Relaxed structures: AlB3N4

Hydrostatic pressure was applied to AlB3N4. The atoms and the lattice relaxed at each pressure.

AlB3N4 (Pmm2), at 2 GPa, relaxed in PBE+D3(BJ) (Quantum ESPRESSO):
{"group": "Pmm2", "cell": {"a": 2.634, "b": 6.104, "c": 4.7}, "sites": [["Al", "1d", 0.5, 0.5, 0.6645], ["B", "1a", 0, 0, 0.4932], ["B", "1b", 0, 0.5, 0.1693], ["B", "1c", 0.5, 0, 0.9986], ["N", "1a", 0, 0, 0.1632], ["N", "1b", 0, 0.5, 0.8792], ["N", "1c", 0.5, 0, 0.6617], ["N", "1d", 0.5, 0.5, 0.3037]]}

AlB3N4 (Pmm2), at 4 GPa, relaxed in PBE+D3(BJ) (Quantum ESPRESSO):
{"group": "Pmm2", "cell": {"a": 2.628, "b": 5.909, "c": 4.693}, "sites": [["Al", "1d", 0.5, 0.5, 0.6643], ["B", "1a", 0, 0, 0.4928], ["B", "1b", 0, 0.5, 0.1694], ["B", "1c", 0.5, 0, 0.9989], ["N", "1a", 0, 0, 0.1634], ["N", "1b", 0, 0.5, 0.8793], ["N", "1c", 0.5, 0, 0.6617], ["N", "1d", 0.5, 0.5, 0.3036]]}

AlB3N4 (Pmm2), at 8 GPa, relaxed in PBE+D3(BJ) (Quantum ESPRESSO):
{"group": "Pmm2", "cell": {"a": 2.618, "b": 5.642, "c": 4.681}, "sites": [["Al", "1d", 0.5, 0.5, 0.6644], ["B", "1a", 0, 0, 0.4917], ["B", "1b", 0, 0.5, 0.17], ["B", "1c", 0.5, 0, 0.9989], ["N", "1a", 0, 0, 0.1633], ["N", "1b", 0, 0.5, 0.8799], ["N", "1c", 0.5, 0, 0.6613], ["N", "1d", 0.5, 0.5, 0.3039]]}
